Relaxed structures: CdHg3ZnTe5

One point defect at a time was put into CdHg3ZnTe5: Te vacancy (site 2 of 5); Te vacancy (site 4 of 5); Hg vacancy (site 1 of 3). The perfect cell has 30 atoms. Its lattice was held, and the atoms relaxed.

CdHg3ZnTe5 (Cm), relaxed in r2SCAN:
{"group": "Cm", "cell": {"a": 7.935, "b": 4.582, "c": 18.916, "beta": 98.04}, "sites": [["Cd", "2a", 0.2976, 0.5, 0.3924], ["Hg", "2a", 0.0022, 0, 0.0065], ["Hg", "2a", 0.1005, 0.5, 0.8017], ["Hg", "2a", 0.199, 0, 0.5967], ["Te", "2a", 0.0503, 0.5, 0.6506], ["Te", "2a", 0.1486, 0, 0.4454], ["Te", "2a", 0.2466, 0.5, 0.2408], ["Te", "2a", 0.3532, 0, 0.0596], ["Te", "2a", 0.4518, 0.5, 0.8555], ["Zn", "2a", 0.4, 0, 0.2009]]}

CdHg3ZnTe5 (Cm), relaxed in PBEsol:
{"group": "Cm", "cell": {"a": 7.866, "b": 4.541, "c": 18.719, "beta": 98.05}, "sites": [["Cd", "2a", 0.2976, 0.5, 0.3922], ["Hg", "2a", 0.0023, 0, 0.0066], ["Hg", "2a", 0.1005, 0.5, 0.8017], ["Hg", "2a", 0.1989, 0, 0.5966], ["Te", "2a", 0.0503, 0.5, 0.6505], ["Te", "2a", 0.1486, 0, 0.4452], ["Te", "2a", 0.2465, 0.5, 0.2406], ["Te", "2a", 0.3532, 0, 0.0596], ["Te", "2a", 0.4519, 0.5, 0.8554], ["Zn", "2a", 0.4002, 0, 0.2015]]}

A neutral Te vacancy (site 2 of 5) in CdHg3ZnTe5 (Cm), 30-atom cell, relaxed in r2SCAN:
29
Lattice="0 7.9354 0 6.8723 -3.9677 0 0 2.6451 -18.7299" pbc="T T T"
Hg 0.085 2.69 -18.67
Hg 4.496 2.69 -18.67
Hg 2.291 6.512 -18.667
Te 2.291 1.259 -17.584
Te 6.819 1.349 -17.589
Te 4.635 5.316 -17.589
Zn 2.291 1.308 -14.975
Zn 6.864 1.321 -14.982
Zn 4.589 5.289 -14.982
Te 4.581 -0.005 -14.163
Te 2.291 3.96 -14.199
Te 0 7.93 -14.163
Cd 4.644 -0.044 -11.363
Cd 6.81 3.924 -11.363
Cd 2.291 4.019 -11.398
Te 0.047 2.613 -10.313
Te 4.534 2.613 -10.313
Te 2.291 6.641 -10.328
Hg 6.382 -1.031 -7.607
Hg 5.072 2.937 -7.607
Hg 2.291 5.994 -7.632
Te 0 5.298 -6.223
Te 4.582 5.298 -6.223
Hg 2.291 1.495 -6.1
Hg 6.87 1.317 -2.822
Hg 4.584 5.285 -2.822
Te 4.338 0.134 -2.732
Te 2.291 3.686 -2.731
Te 0.243 8.07 -2.732

A neutral Te vacancy (site 2 of 5) in CdHg3ZnTe5 (Cm), 30-atom cell, relaxed in PBEsol:
29
Lattice="0 7.866 0 6.8121 -3.933 0 0 2.622 -18.5346" pbc="T T T"
Hg 0.055 2.648 -18.493
Hg 4.486 2.648 -18.493
Hg 2.271 6.489 -18.492
Te 2.271 1.261 -17.423
Te 6.771 1.33 -17.428
Te 4.582 5.263 -17.428
Zn 2.271 1.298 -14.817
Zn 6.803 1.314 -14.824
Zn 4.551 5.247 -14.824
Te 2.271 3.93 -14.053
Te 4.541 -0.001 -14.018
Te 0 7.865 -14.018
Cd 2.271 3.992 -11.264
Cd 4.596 -0.033 -11.231
Cd 6.757 3.9 -11.231
Te 0.047 2.6 -10.195
Te 4.495 2.6 -10.195
Te 2.271 6.593 -10.199
Hg 6.368 -1.036 -7.493
Hg 4.986 2.897 -7.493
Hg 2.271 6.033 -7.495
Te 6.809 1.326 -6.118
Te 4.545 5.259 -6.118
Hg 2.271 1.349 -5.923
Hg 6.811 1.301 -2.883
Hg 4.543 5.234 -2.883
Te 4.277 0.142 -2.736
Te 2.271 3.619 -2.736
Te 0.265 8.008 -2.736

A neutral Te vacancy (site 4 of 5) in CdHg3ZnTe5 (Cm), 30-atom cell, relaxed in r2SCAN:
29
Lattice="0 7.9354 0 6.8723 -3.9677 0 0 2.6451 -18.7299" pbc="T T T"
Hg 6.83 -1.28 -18.647
Hg 2.333 6.655 -18.647
Hg 4.582 3.086 -18.419
Te 2.328 1.465 -17.641
Te 6.835 1.465 -17.641
Te 4.582 5.63 -17.241
Zn 1.636 1.837 -15.196
Zn 0.655 5.805 -15.196
Zn 4.582 5.751 -14.389
Te 2.254 4.093 -14.069
Te 0.037 8.061 -14.069
Cd 4.582 -0.719 -12.177
Cd 2.253 3.726 -11.151
Cd 0.037 7.693 -11.151
Te 4.582 2.155 -10.719
Te 6.756 -1.515 -10.355
Te 2.408 6.421 -10.355
Hg 4.582 2.264 -7.897
Hg 6.749 -1.42 -7.504
Hg 2.414 6.515 -7.504
Te 2.278 1.246 -6.567
Te 4.582 5.006 -6.557
Te 0.013 5.214 -6.567
Hg 2.392 1.353 -3.737
Hg 6.771 1.353 -3.737
Hg 4.582 5.312 -3.742
Te 2.27 4.018 -2.716
Te 0.021 7.986 -2.716
Te 4.582 0.019 -2.563

A neutral Te vacancy (site 4 of 5) in CdHg3ZnTe5 (Cm), 30-atom cell, relaxed in PBEsol:
29
Lattice="0 7.866 0 6.8121 -3.933 0 0 2.622 -18.5346" pbc="T T T"
Hg 6.766 -1.26 -18.425
Hg 2.317 6.606 -18.425
Hg 4.541 3.044 -18.269
Te 2.313 1.451 -17.47
Te 6.77 1.451 -17.47
Te 4.541 5.558 -17.055
Zn 1.631 1.828 -15.034
Zn 0.64 5.761 -15.034
Zn 4.541 5.71 -14.236
Te 2.258 4.076 -13.919
Te 0.013 8.009 -13.919
Cd 4.541 -0.677 -12.036
Cd 2.247 3.678 -11.045
Cd 0.023 7.611 -11.045
Te 4.541 2.111 -10.582
Te 6.696 -1.506 -10.265
Te 2.387 6.36 -10.265
Hg 4.541 2.322 -7.764
Hg 6.722 -1.414 -7.446
Hg 2.36 6.452 -7.446
Te 2.26 1.228 -6.501
Te 4.541 4.986 -6.499
Te 0.011 5.161 -6.501
Hg 2.337 1.327 -3.693
Hg 6.745 1.327 -3.693
Hg 4.541 5.247 -3.696
Te 2.256 3.965 -2.677
Te 0.014 7.898 -2.677
Te 4.541 0.013 -2.566

A neutral Hg vacancy (site 1 of 3) in CdHg3ZnTe5 (Cm), 30-atom cell, relaxed in r2SCAN:
29
Lattice="0 7.9354 0 6.8723 -3.9677 0 0 2.6451 -18.7299" pbc="T T T"
Hg 0.008 2.639 -18.287
Hg 2.283 6.607 -18.287
Te 2.502 1.439 -17.748
Te 6.661 1.439 -17.748
Te 4.582 5.056 -17.747
Zn 2.286 1.306 -15.126
Zn 0.005 5.274 -15.126
Zn 4.582 5.282 -15.121
Te 4.582 -0.021 -14.284
Te 2.283 3.962 -14.286
Te 0.008 7.93 -14.286
Cd 4.582 -0.006 -11.442
Cd 2.284 3.974 -11.445
Cd 0.007 7.942 -11.445
Te 0.001 2.649 -10.399
Te 4.582 2.65 -10.42
Te 2.29 6.616 -10.399
Hg 4.582 2.65 -7.567
Hg 6.87 -1.317 -7.543
Hg 2.293 6.619 -7.543
Te 2.295 1.333 -6.514
Te 6.868 1.333 -6.514
Te 4.582 5.295 -6.511
Hg 2.353 1.293 -3.617
Hg 6.81 1.293 -3.617
Hg 4.582 5.355 -3.612
Te 2.287 3.975 -2.658
Te 0.003 7.943 -2.658
Te 4.582 0.004 -2.531

A neutral Hg vacancy (site 1 of 3) in CdHg3ZnTe5 (Cm), 30-atom cell, relaxed in PBEsol:
29
Lattice="0 7.866 0 6.8121 -3.933 0 0 2.622 -18.5346" pbc="T T T"
Hg 0.005 2.616 -18.148
Hg 2.265 6.549 -18.148
Te 2.501 1.439 -17.593
Te 6.582 1.439 -17.593
Te 4.541 4.984 -17.594
Zn 2.266 1.298 -14.983
Zn 0.005 5.231 -14.983
Zn 4.541 5.241 -14.98
Te 2.263 3.93 -14.153
Te 0.008 7.863 -14.153
Te 4.541 -0.018 -14.149
Cd 4.541 -0.007 -11.326
Cd 2.264 3.939 -11.333
Cd 0.007 7.872 -11.333
Te 0.002 2.625 -10.287
Te 4.541 2.627 -10.308
Te 2.268 6.558 -10.287
Hg 0.004 2.622 -7.453
Hg 4.541 2.629 -7.476
Hg 2.267 6.555 -7.453
Te 2.28 1.315 -6.42
Te 6.803 1.315 -6.42
Te 4.541 5.251 -6.42
Hg 2.347 1.273 -3.554
Hg 6.736 1.273 -3.554
Hg 4.541 5.329 -3.554
Te 2.269 3.94 -2.62
Te 0.002 7.873 -2.62
Te 4.541 0.004 -2.414
